Relaxed structures: In3GaP4

A uniaxial stress strained In3GaP4 along [0001]. Positive strain is tensile. Indices refer to the conventional cell of the ordered crystal (R3m). On the cubic axes of the simpler crystal in which Ga and In aren't told apart, [0001] is of the type <111>. The atoms and the rest of the lattice relaxed, so that the only stress is the imposed one.

In3GaP4 (R3m), -1% uniaxial strain along [0001], relaxed in PBE (VASP):
{"group": "R3m", "cell": {"a": 4.145, "c": 40.179}, "sites": [["Ga", "3a", 0, 0, 0.4999], ["In", "3a", 0, 0, 0.0001], ["In", "3a", 0, 0, 0.2478], ["In", "3a", 0, 0, 0.7524], ["P", "3a", 0, 0, 0.1839], ["P", "3a", 0, 0, 0.4408], ["P", "3a", 0, 0, 0.6887], ["P", "3a", 0, 0, 0.9365]]}

In3GaP4 (R3m), +1% uniaxial strain along [0001], relaxed in PBE (VASP):
{"group": "R3m", "cell": {"a": 4.127, "c": 40.991}, "sites": [["Ga", "3a", 0, 0, 0.4996], ["In", "3a", 0, 0, 0.2475], ["In", "3a", 0, 0, 0.7521], ["In", "3a", 0, 0, 0.9998], ["P", "3a", 0, 0, 0.1841], ["P", "3a", 0, 0, 0.4411], ["P", "3a", 0, 0, 0.689], ["P", "3a", 0, 0, 0.9368]]}

In3GaP4 (R3m), +2% uniaxial strain along [0001], relaxed in PBE (VASP):
{"group": "R3m", "cell": {"a": 4.119, "c": 41.397}, "sites": [["Ga", "3a", 0, 0, 0.5005], ["In", "3a", 0, 0, 0.0003], ["In", "3a", 0, 0, 0.2481], ["In", "3a", 0, 0, 0.7526], ["P", "3a", 0, 0, 0.0631], ["P", "3a", 0, 0, 0.3108], ["P", "3a", 0, 0, 0.5587], ["P", "3a", 0, 0, 0.8157]]}

In3GaP4 (R3m), +2% uniaxial strain along [0001], other dimensions held, relaxed in PBE (VASP):
{"group": "R3m", "cell": {"a": 4.135, "c": 41.397}, "sites": [["Ga", "3a", 0, 0, 0.4995], ["In", "3a", 0, 0, 0.2474], ["In", "3a", 0, 0, 0.752], ["In", "3a", 0, 0, 0.9997], ["P", "3a", 0, 0, 0.1842], ["P", "3a", 0, 0, 0.4412], ["P", "3a", 0, 0, 0.6891], ["P", "3a", 0, 0, 0.9369]]}
